Relaxed structures: CoSO4

One point defect at a time was put into CoSO4: O vacancy (1-fold site); S vacancy; Co-on-S antisite. The perfect cell has 48 atoms. Its lattice was held, and the atoms relaxed.

CoSO4 (Pnma), spin-polarized, not the ground state, relaxed in r2SCAN:
{"group": "Pnma", "cell": {"a": 8.604, "b": 6.673, "c": 4.742}, "sites": [["Co", "4a", 0, 0, 0], ["O", "4c", 0.1249, 0.25, 0.7738], ["O", "4c", 0.1464, 0.75, 0.9598], ["O", "8d", 0.1253, 0.0658, 0.3383], ["S", "4c", 0.1788, 0.25, 0.4762]]}

CoSO4 (Pnma), spin-polarized, not the ground state, relaxed in PBEsol:
{"group": "Pnma", "cell": {"a": 8.572, "b": 6.623, "c": 4.745}, "sites": [["Co", "4a", 0, 0, 0], ["O", "4c", 0.1235, 0.25, 0.7731], ["O", "4c", 0.1455, 0.75, 0.9558], ["O", "8d", 0.1239, 0.0628, 0.3356], ["S", "4c", 0.1778, 0.25, 0.4737]]}

A neutral O vacancy (1-fold site) in CoSO4 (Pnma), 48-atom cell, spin-polarized, not the ground state, relaxed in r2SCAN:
47
Lattice="0 6.6733 4.7418 0 -6.6733 4.7418 8.604 0 0" pbc="T T T"
O 3.233 0.445 0.776
O 5.391 -1.668 1.244
O 7.517 0.469 1.574
O 5.548 1.665 2.188
S 7.052 1.692 2.239
Co 4.343 -3.301 2.39
Co 4.343 -0.036 2.39
S 1.555 -1.668 2.461
O 3.058 -1.668 2.521
Co 4.159 3.226 2.53
O 1.106 -2.901 3.113
O 1.106 -0.436 3.113
O 1.117 3.774 3.138
O 3.223 1.611 3.488
O 7.544 -5.025 3.643
O 7.544 1.689 3.643
O 5.423 3.778 3.916
O 5.371 -2.901 3.986
O 5.371 -0.436 3.986
O 7.4 -1.668 4.398
O 7.37 5.005 4.519
S 5.87 5.005 4.588
Co 8.545 -3.317 4.675
S 5.848 -1.668 4.715
Co 8.545 -0.02 4.675
Co 0.013 3.329 4.735
S 2.753 -4.989 4.903
S 2.753 1.653 4.903
O 1.254 -4.989 4.959
O 1.254 1.652 4.959
O 3.233 2.892 5.517
O 3.214 -3.774 5.585
O 3.214 0.438 5.585
O 1.109 -1.668 5.811
O 1.076 5.005 5.792
O 7.491 -3.743 6.326
O 7.491 0.407 6.326
O 7.517 2.868 6.316
O 5.548 1.672 6.93
S 7.052 1.645 6.98
S 1.559 -1.668 7.213
O 3.084 -1.668 7.307
Co 4.159 0.11 7.272
O 1.117 -0.438 7.879
O 3.223 1.726 8.229
O 5.423 -0.442 8.657
Co 0.013 0.007 9.477

A neutral O vacancy (1-fold site) in CoSO4 (Pnma), 48-atom cell, spin-polarized, not the ground state, relaxed in PBEsol:
47
Lattice="0 6.6231 4.7446 0 -6.6231 4.7446 8.5715 0 0" pbc="T T T"
O 3.231 0.426 0.795
O 5.361 -1.656 1.251
O 7.504 0.447 1.561
O 5.521 1.65 2.17
S 7.033 1.68 2.226
Co 4.328 -3.274 2.391
Co 4.328 -0.038 2.391
S 1.542 -1.656 2.47
O 3.055 -1.656 2.541
Co 4.134 3.201 2.537
O 1.092 -2.899 3.124
O 1.092 -0.413 3.124
O 1.087 3.725 3.152
O 3.231 1.599 3.495
O 7.53 -4.988 3.639
O 7.53 1.676 3.639
O 5.384 3.728 3.916
O 5.347 -2.899 3.968
O 5.347 -0.413 3.968
O 7.393 -1.656 4.372
O 7.345 4.967 4.504
S 5.836 4.967 4.585
Co 8.517 -3.287 4.678
S 5.828 -1.656 4.697
Co 8.517 -0.024 4.678
Co 0.007 3.302 4.736
S 2.752 -4.95 4.919
S 2.752 1.639 4.919
O 1.244 -4.945 4.975
O 1.244 1.634 4.975
O 3.231 2.885 5.539
O 3.216 -3.722 5.6
O 3.216 0.41 5.6
O 1.089 -1.656 5.819
O 1.061 4.967 5.796
O 7.472 -3.693 6.313
O 7.472 0.382 6.313
O 7.504 2.864 6.306
O 5.521 1.661 6.914
S 7.033 1.631 6.971
S 1.535 -1.656 7.233
O 3.067 -1.656 7.341
Co 4.134 0.111 7.281
O 1.087 -0.414 7.896
O 3.231 1.712 8.239
O 5.384 -0.417 8.661
Co 0.007 0.009 9.48

A neutral S vacancy in CoSO4 (Pnma), 48-atom cell, spin-polarized, not the ground state, relaxed in r2SCAN:
47
Lattice="0 6.6733 4.7418 0 -6.6733 4.7418 8.604 0 0" pbc="T T T"
O 3.279 0.387 0.821
O 5.279 -1.758 1.588
O 7.451 0.475 1.612
Co 4.56 -0.326 2.172
O 5.519 1.734 2.236
S 7.036 1.713 2.265
Co 4.368 -3.304 2.419
S 1.546 -1.625 2.54
O 3.023 -1.628 2.786
O 1.025 -2.866 3.143
O 1.017 -0.39 3.146
O 1.143 3.788 3.089
O 3.189 1.886 3.485
O 7.542 -5.068 3.688
O 7.503 1.737 3.679
O 5.142 4.388 3.793
O 5.358 -0.451 4.012
O 5.399 -2.943 4.072
O 7.711 5.018 4.387
O 7.352 -1.661 4.547
S 5.86 -1.675 4.645
Co 0.015 -3.361 4.744
Co 0.008 0.048 4.748
Co 8.509 3.442 4.703
Co 8.53 6.573 4.712
S 2.773 -5.093 4.885
S 2.741 1.818 4.889
O 1.265 -5.118 4.96
O 1.229 1.811 4.976
O 3.203 -3.842 5.521
O 3.199 0.561 5.499
O 3.232 3.005 5.597
O 1.037 -1.652 5.763
O 1.219 5.051 5.844
O 5.397 -1.654 6.067
O 7.509 -3.747 6.333
O 7.532 0.393 6.352
O 7.456 2.843 6.355
O 5.543 1.547 7.015
S 7.062 1.61 7.021
Co 4.259 -3.295 7.124
Co 4.28 -0.064 7.056
S 1.526 -1.653 7.162
O 3.062 -1.661 7.151
O 1.164 -0.414 7.832
O 3.236 1.575 8.213
O 5.153 -1.026 8.509

A neutral S vacancy in CoSO4 (Pnma), 48-atom cell, spin-polarized, not the ground state, relaxed in PBEsol:
47
Lattice="0 6.6231 4.7446 0 -6.6231 4.7446 8.5715 0 0" pbc="T T T"
O 3.214 0.348 0.898
O 7.483 0.406 1.539
O 5.27 -1.777 1.582
Co 4.563 -0.308 2.162
O 5.526 1.663 2.172
S 7.041 1.651 2.196
Co 4.416 -3.265 2.375
S 1.568 -1.613 2.58
O 3.045 -1.621 2.852
O 1.1 3.726 3.084
O 1.028 -2.866 3.174
O 1.027 -0.371 3.193
O 3.222 1.897 3.546
O 7.539 -4.986 3.641
O 7.526 1.694 3.619
O 5.082 4.328 3.744
O 5.326 -0.422 3.994
O 5.344 -2.944 4.055
O 7.313 -1.658 4.515
O 7.789 5.05 4.497
S 5.808 -1.66 4.628
Co 8.551 -3.348 4.701
Co 8.568 0.06 4.74
Co 8.455 3.419 4.67
Co 0.055 6.53 4.731
S 2.757 -5.075 4.93
S 2.737 1.81 4.939
O 1.219 -5.092 4.988
O 1.212 1.797 5
O 3.164 -3.814 5.577
O 3.192 0.547 5.56
O 3.186 3.007 5.683
O 0.957 -1.608 5.781
O 1.253 5.021 5.88
O 5.336 -1.644 6.05
O 7.501 -3.734 6.274
O 7.502 0.4 6.31
O 7.423 2.872 6.295
O 5.512 1.565 6.978
S 7.035 1.634 6.98
Co 4.242 -3.221 7.144
O 3.009 -1.64 7.13
Co 4.262 -0.1 7.1
S 1.479 -1.646 7.176
O 1.109 -0.403 7.883
O 3.239 1.53 8.269
O 5.072 -0.973 8.475

A neutral Co-on-S antisite in CoSO4 (Pnma), 48-atom cell, spin-polarized, not the ground state, relaxed in r2SCAN:
48
Lattice="0 6.6733 4.7418 0 -6.6733 4.7418 8.604 0 0" pbc="T T T"
O 3.194 0.408 0.822
O 5.065 -1.668 1.519
O 7.502 0.385 1.494
O 5.546 1.571 2.14
S 7.057 1.599 2.193
Co 4.326 -3.233 2.38
Co 4.326 -0.104 2.38
S 1.48 -1.668 2.5
Co 4.352 3.282 2.475
O 2.959 -1.668 2.756
O 0.962 -2.902 3.104
O 0.962 -0.435 3.104
O 1.166 3.76 3.066
O 3.265 1.637 3.522
O 7.545 -4.937 3.593
O 7.545 1.6 3.593
O 5.319 3.655 3.88
O 5.341 -2.902 4.049
O 5.341 -0.435 4.049
O 7.622 5.005 4.304
O 7.325 -1.668 4.565
Co 0.026 3.378 4.63
Co 8.596 -3.339 4.745
S 5.826 -1.668 4.69
Co 8.596 0.003 4.745
Co 5.938 5.005 4.725
O 1.263 -5.008 4.945
S 2.768 -5.018 4.922
O 1.263 1.671 4.945
S 2.768 1.681 4.922
O 3.229 -3.819 5.635
O 3.229 0.483 5.635
O 3.194 2.929 5.563
O 1.121 -1.668 5.761
O 1.16 5.005 5.799
O 5.401 -1.668 6.105
O 7.502 2.951 6.236
O 7.484 -3.826 6.298
O 7.484 0.489 6.298
S 7.057 1.738 6.935
O 5.546 1.766 6.882
S 1.61 -1.668 7.166
Co 4.352 0.055 7.216
O 3.108 -1.668 7.254
O 1.166 -0.423 7.807
O 3.265 1.7 8.264
O 5.319 -0.318 8.622
Co 0.026 -0.041 9.372

A neutral Co-on-S antisite in CoSO4 (Pnma), 48-atom cell, spin-polarized, not the ground state, relaxed in PBEsol (doubtful):
48
Lattice="0 6.6231 4.7446 0 -6.6231 4.7446 8.5715 0 0" pbc="T T T"
O 3.204 0.352 0.818
O 5.169 -1.656 1.52
O 7.529 0.369 1.539
O 5.53 1.571 2.077
S 7.044 1.599 2.199
Co 4.353 -3.194 2.338
Co 4.353 -0.118 2.338
Co 4.317 3.283 2.424
S 1.51 -1.656 2.547
O 2.999 -1.656 2.755
O 1.108 3.723 3.113
O 1.001 -2.901 3.161
O 1.001 -0.411 3.161
O 3.234 1.675 3.498
O 7.491 -4.927 3.622
O 7.491 1.616 3.622
O 5.259 3.591 3.814
O 5.31 -2.9 4.022
O 5.31 -0.412 4.022
O 7.301 -1.656 4.549
O 7.593 4.967 4.451
Co 8.552 -3.341 4.74
S 5.793 -1.656 4.662
Co 8.552 0.029 4.74
Co 0.033 3.404 4.703
Co 5.857 4.967 4.664
Co 0.033 6.531 4.703
S 2.756 -5.023 4.908
S 2.756 1.711 4.908
O 1.234 -5.028 4.96
O 1.234 1.716 4.96
O 3.2 -3.803 5.612
O 3.2 0.491 5.612
O 3.204 2.96 5.562
O 1.067 -1.656 5.788
O 1.153 4.967 5.844
O 5.349 -1.656 6.088
O 7.495 -3.769 6.306
O 7.495 0.457 6.306
O 7.529 2.943 6.284
O 5.53 1.741 6.821
S 7.044 1.712 6.944
S 1.558 -1.656 7.198
Co 4.317 0.029 7.169
O 3.067 -1.656 7.27
O 1.108 -0.411 7.858
O 3.234 1.637 8.242
O 5.259 -0.28 8.558
